Relaxed structures: LuIr3B2

In LuIr3B2, one Lu atom in 6 was replaced by Sc or Sr. All runs used one cell of 36 atoms, in which the atoms and the lattice relaxed.

LuIr3B2 (P6/mmm), relaxed in r2SCAN+SOC:
{"group": "P6/mmm", "cell": {"a": 5.408, "c": 3.115}, "sites": [["B", "2c", "1/3", "2/3", 0], ["Ir", "3g", 0, 0.5, 0.5], ["Lu", "1a", 0, 0, 0]]}

LuIr3B2 (P6/mmm), relaxed in HSE12:
{"group": "P6/mmm", "cell": {"a": 5.49, "c": 2.99}, "sites": [["B", "2c", "1/3", "2/3", 0], ["Ir", "3g", 0, 0.5, 0.5], ["Lu", "1a", 0, 0, 0]]}

LuIr3B2 (P6/mmm), relaxed in HSE06:
{"group": "P6/mmm", "cell": {"a": 5.45, "c": 3.046}, "sites": [["B", "2c", "1/3", "2/3", 0], ["Ir", "3g", 0, 0.5, 0.5], ["Lu", "1a", 0, 0, 0]]}

Sc substituting for Lu in LuIr3B2 (P6/mmm), 1 in 6, relaxed in r2SCAN:
{"group": "R-3m", "cell": {"a": 9.388, "c": 18.557}, "sites": [["B", "18f", 0, 0.3341, 0], ["B", "18g", 0, 0.3338, 0.5], ["Ir", "18h", 0.0003, 0.5001, 0.9158], ["Ir", "18h", 0.0009, 0.5004, 0.5843], ["Ir", "18h", 0.001, 0.5005, 0.7493], ["Lu", "3b", 0, 0, 0.5], ["Lu", "6c", 0, 0, 0.165], ["Lu", "6c", 0, 0, 0.3329], ["Sc", "3a", 0, 0, 0]]}

Sc substituting for Lu in LuIr3B2 (P6/mmm), 1 in 6, relaxed in PBEsol:
{"group": "R-3m", "cell": {"a": 9.329, "c": 18.58}, "sites": [["B", "18f", 0, 0.3346, 0], ["B", "18g", 0, 0.3341, 0.5], ["Ir", "18h", 0.0002, 0.5001, 0.9157], ["Ir", "18h", 0.001, 0.5005, 0.5844], ["Ir", "18h", 0.0011, 0.5005, 0.7492], ["Lu", "3b", 0, 0, 0.5], ["Lu", "6c", 0, 0, 0.165], ["Lu", "6c", 0, 0, 0.3329], ["Sc", "3a", 0, 0, 0]]}

Sc substituting for Lu in LuIr3B2 (P6/mmm), 1 in 6, relaxed in r2SCAN+SOC:
{"group": "R-3m", "cell": {"a": 9.366, "c": 18.63}, "sites": [["B", "18f", 0, 0.3343, 0], ["B", "18g", 0, 0.3339, 0.5], ["Ir", "18h", 0.0002, 0.5001, 0.9157], ["Ir", "18h", 0.0008, 0.5004, 0.5843], ["Ir", "18h", 0.0009, 0.5005, 0.7491], ["Lu", "3b", 0, 0, 0.5], ["Lu", "6c", 0, 0, 0.165], ["Lu", "6c", 0, 0, 0.3329], ["Sc", "3a", 0, 0, 0]]}

Sc substituting for Lu in LuIr3B2 (P6/mmm), 1 in 6, relaxed in HSE06:
{"group": "R-3m", "cell": {"a": 9.435, "c": 18.22}, "sites": [["B", "18f", 0, 0.3337, 0], ["B", "18g", 0, 0.3338, 0.5], ["Ir", "18h", 0.0001, 0.5, 0.9162], ["Ir", "18h", 0.001, 0.5005, 0.7493], ["Ir", "18h", 0.001, 0.5005, 0.584], ["Lu", "3b", 0, 0, 0.5], ["Lu", "6c", 0, 0, 0.1649], ["Lu", "6c", 0, 0, 0.3328], ["Sc", "3a", 0, 0, 0]]}

Sr substituting for Lu in LuIr3B2 (P6/mmm), 1 in 6, relaxed in r2SCAN:
{"group": "R-3m", "cell": {"a": 9.456, "c": 18.487}, "sites": [["B", "18f", 0, 0.3323, 0], ["B", "18g", 0, 0.3332, 0.5], ["Ir", "18h", 0.0004, 0.5002, 0.0829], ["Ir", "18h", 0.0051, 0.5026, 0.4183], ["Ir", "18h", 0.0057, 0.5029, 0.2494], ["Lu", "3b", 0, 0, 0.5], ["Lu", "6c", 0, 0, 0.166], ["Lu", "6c", 0, 0, 0.333], ["Sr", "3a", 0, 0, 0]]}

Sr substituting for Lu in LuIr3B2 (P6/mmm), 1 in 6, relaxed in PBEsol:
{"group": "R-3m", "cell": {"a": 9.389, "c": 18.53}, "sites": [["B", "18f", 0, 0.3319, 0], ["B", "18g", 0, 0.3329, 0.5], ["Ir", "18h", 0.0003, 0.5002, 0.0828], ["Ir", "18h", 0.0051, 0.5026, 0.4183], ["Ir", "18h", 0.0057, 0.5029, 0.2494], ["Lu", "3b", 0, 0, 0.5], ["Lu", "6c", 0, 0, 0.1659], ["Lu", "6c", 0, 0, 0.333], ["Sr", "3a", 0, 0, 0]]}

Sr substituting for Lu in LuIr3B2 (P6/mmm), 1 in 6, relaxed in r2SCAN+SOC:
{"group": "R-3m", "cell": {"a": 9.435, "c": 18.554}, "sites": [["B", "18f", 0, 0.3322, 0], ["B", "18g", 0, 0.333, 0.5], ["Ir", "18h", 0.0004, 0.5002, 0.0826], ["Ir", "18h", 0.005, 0.5025, 0.4185], ["Ir", "18h", 0.0057, 0.5028, 0.2492], ["Lu", "3b", 0, 0, 0.5], ["Lu", "6c", 0, 0, 0.1661], ["Lu", "6c", 0, 0, 0.333], ["Sr", "3a", 0, 0, 0]]}

Sr substituting for Lu in LuIr3B2 (P6/mmm), 1 in 6, relaxed in HSE12:
{"group": "R-3m", "cell": {"a": 9.616, "c": 17.614}, "sites": [["B", "18f", 0, 0.3328, 0], ["B", "18g", 0, 0.3334, 0.5], ["Ir", "18h", 0.0006, 0.5003, 0.0833], ["Ir", "18h", 0.004, 0.502, 0.4176], ["Ir", "18h", 0.0043, 0.5022, 0.2497], ["Lu", "3b", 0, 0, 0.5], ["Lu", "6c", 0, 0, 0.1644], ["Lu", "6c", 0, 0, 0.3327], ["Sr", "3a", 0, 0, 0]]}

Sr substituting for Lu in LuIr3B2 (P6/mmm), 1 in 6, relaxed in HSE06:
{"group": "R-3m", "cell": {"a": 9.62, "c": 17.664}, "sites": [["B", "18f", 0, 0.3321, 0], ["B", "18g", 0, 0.3337, 0.5], ["Ir", "18h", 0.0005, 0.5002, 0.083], ["Ir", "18h", 0.0041, 0.502, 0.4176], ["Ir", "18h", 0.0044, 0.5022, 0.2494], ["Lu", "3b", 0, 0, 0.5], ["Lu", "6c", 0, 0, 0.1646], ["Lu", "6c", 0, 0, 0.3328], ["Sr", "3a", 0, 0, 0]]}
